Relaxed structures: CaNi4Sn6

Films of CaNi4Sn6 with (001) faces were cut to different thicknesses. Each has the bulk's composition, and bare surfaces. Indices refer to the conventional cell of the ordered crystal (I-42m). The in-plane lattice was held at the bulk's, and all atoms relaxed.

CaNi4Sn6 (I-42m), relaxed in r2SCAN+rVV10:
{"group": "I-42m", "cell": {"a": 6.713, "c": 9.376}, "sites": [["Ca", "2a", 0, 0, 0], ["Ni", "8i", 0.168, 0.168, 0.4223], ["Sn", "4c", 0, 0.5, 0], ["Sn", "8i", 0.1812, 0.1812, 0.7047]]}

The (001) surface of CaNi4Sn6 (I-42m), 4.7 Å film, relaxed in r2SCAN:
11
Lattice="6.7465 0 0 0 6.7465 0 0 0 16.8952" pbc="T T F"
Sn 5.655 1.092 6.436
Sn 1.092 5.655 6.436
Ni 1.139 1.139 7.879
Ni 5.608 5.608 7.879
Sn 3.373 0 8.448
Sn 0 3.373 8.448
Ca 3.373 3.373 8.448
Ni 5.608 1.139 9.016
Ni 1.139 5.608 9.016
Sn 1.092 1.092 10.459
Sn 5.655 5.655 10.459

The (001) surface of CaNi4Sn6 (I-42m), 4.7 Å film, relaxed in PBEsol:
11
Lattice="6.7028 0 0 0 6.7028 0 0 0 16.8952" pbc="T T F"
Sn 5.608 1.095 6.444
Sn 1.095 5.608 6.444
Ni 1.132 1.132 7.871
Ni 5.571 5.571 7.871
Sn 3.351 0 8.448
Sn 0 3.351 8.448
Ca 3.351 3.351 8.448
Ni 5.571 1.132 9.024
Ni 1.132 5.571 9.024
Sn 1.095 1.095 10.451
Sn 5.608 5.608 10.451

The (001) surface of CaNi4Sn6 (I-42m), 4.7 Å film, relaxed in r2SCAN+rVV10:
11
Lattice="6.7123 0 0 0 6.7123 0 0 0 16.8952" pbc="T T F"
Sn 5.617 1.096 6.439
Sn 1.096 5.617 6.439
Ni 1.131 1.131 7.874
Ni 5.582 5.582 7.874
Sn 3.356 0 8.448
Sn 0 3.356 8.448
Ca 3.356 3.356 8.448
Ni 5.582 1.131 9.022
Ni 1.131 5.582 9.022
Sn 1.096 1.096 10.457
Sn 5.617 5.617 10.457

The (001) surface of CaNi4Sn6 (I-42m), 9.4 Å film, relaxed in r2SCAN+rVV10:
22
Lattice="6.7123 0 0 0 6.7123 0 0 0 21.5745" pbc="T T F"
Sn 5.63 1.082 6.322
Sn 1.082 5.63 6.322
Ca 3.356 3.356 7.78
Ni 0.976 0.976 7.967
Ni 5.736 5.736 7.967
Sn 3.356 0 8.225
Sn 0 3.356 8.225
Ni 5.487 1.225 9.161
Ni 1.225 5.487 9.161
Sn 1.088 1.088 10.477
Sn 5.625 5.625 10.477
Sn 4.444 2.268 11.097
Sn 2.268 4.444 11.097
Ni 2.131 2.131 12.414
Ni 4.581 4.581 12.414
Sn 3.356 0 13.349
Sn 0 3.356 13.349
Ni 4.332 2.38 13.607
Ni 2.38 4.332 13.607
Ca 0 0 13.795
Sn 2.274 2.274 15.253
Sn 4.439 4.439 15.253

The (001) surface of CaNi4Sn6 (I-42m), 14.0 Å film, relaxed in r2SCAN:
33
Lattice="6.7465 0 0 0 6.7465 0 0 0 26.2538" pbc="T T F"
Sn 5.652 1.094 6.334
Sn 1.094 5.652 6.334
Ca 3.373 3.373 7.82
Ni 1.009 1.009 7.932
Ni 5.737 5.737 7.932
Sn 3.373 0 8.137
Sn 0 3.373 8.137
Ni 5.55 1.197 9.194
Ni 1.197 5.55 9.194
Sn 1.194 1.194 10.39
Sn 5.553 5.553 10.39
Sn 4.463 2.283 11.087
Sn 2.283 4.463 11.087
Ni 2.207 2.207 12.474
Ni 4.539 4.539 12.474
Ca 0 0 13.127
Sn 3.373 0 13.127
Sn 0 3.373 13.127
Ni 4.539 2.207 13.78
Ni 2.207 4.539 13.78
Sn 2.283 2.283 15.166
Sn 4.463 4.463 15.166
Sn 5.553 1.194 15.864
Sn 1.194 5.553 15.864
Ni 1.197 1.197 17.06
Ni 5.55 5.55 17.06
Sn 3.373 0 18.117
Sn 0 3.373 18.117
Ni 5.737 1.009 18.321
Ni 1.009 5.737 18.321
Ca 3.373 3.373 18.434
Sn 1.094 1.094 19.92
Sn 5.652 5.652 19.92

The (001) surface of CaNi4Sn6 (I-42m), 14.0 Å film, relaxed in PBEsol:
33
Lattice="6.7028 0 0 0 6.7028 0 0 0 26.2538" pbc="T T F"
Sn 5.612 1.091 6.357
Sn 1.091 5.612 6.357
Ca 3.351 3.351 7.89
Ni 1.005 1.005 7.951
Ni 5.697 5.697 7.951
Sn 3.351 0 8.178
Sn 0 3.351 8.178
Ni 5.523 1.18 9.196
Ni 1.18 5.523 9.196
Sn 1.199 1.199 10.414
Sn 5.504 5.504 10.414
Sn 4.447 2.256 11.086
Sn 2.256 4.447 11.086
Ni 2.209 2.209 12.49
Ni 4.494 4.494 12.49
Ca 0 0 13.127
Sn 3.351 0 13.127
Sn 0 3.351 13.127
Ni 4.494 2.209 13.763
Ni 2.209 4.494 13.763
Sn 2.256 2.256 15.168
Sn 4.447 4.447 15.168
Sn 5.504 1.199 15.84
Sn 1.199 5.504 15.84
Ni 1.18 1.18 17.057
Ni 5.523 5.523 17.057
Sn 3.351 0 18.076
Sn 0 3.351 18.076
Ni 5.697 1.005 18.303
Ni 1.005 5.697 18.303
Ca 3.351 3.351 18.363
Sn 1.091 1.091 19.897
Sn 5.612 5.612 19.897

The (001) surface of CaNi4Sn6 (I-42m), 14.0 Å film, relaxed in r2SCAN+rVV10:
33
Lattice="6.7123 0 0 0 6.7123 0 0 0 26.2538" pbc="T T F"
Sn 5.619 1.093 6.349
Sn 1.093 5.619 6.349
Ca 3.356 3.356 7.828
Ni 1.004 1.004 7.945
Ni 5.708 5.708 7.945
Sn 3.356 0 8.162
Sn 0 3.356 8.162
Ni 5.524 1.188 9.206
Ni 1.188 5.524 9.206
Sn 1.191 1.191 10.401
Sn 5.522 5.522 10.401
Sn 4.443 2.269 11.091
Sn 2.269 4.443 11.091
Ni 2.199 2.199 12.478
Ni 4.513 4.513 12.478
Ca 0 0 13.127
Sn 3.356 0 13.127
Sn 0 3.356 13.127
Ni 4.513 2.199 13.776
Ni 2.199 4.513 13.776
Sn 2.269 2.269 15.163
Sn 4.443 4.443 15.163
Sn 5.522 1.191 15.853
Sn 1.191 5.522 15.853
Ni 1.188 1.188 17.048
Ni 5.524 5.524 17.048
Sn 3.356 0 18.092
Sn 0 3.356 18.092
Ni 5.708 1.004 18.309
Ni 1.004 5.708 18.309
Ca 3.356 3.356 18.426
Sn 1.093 1.093 19.905
Sn 5.619 5.619 19.905
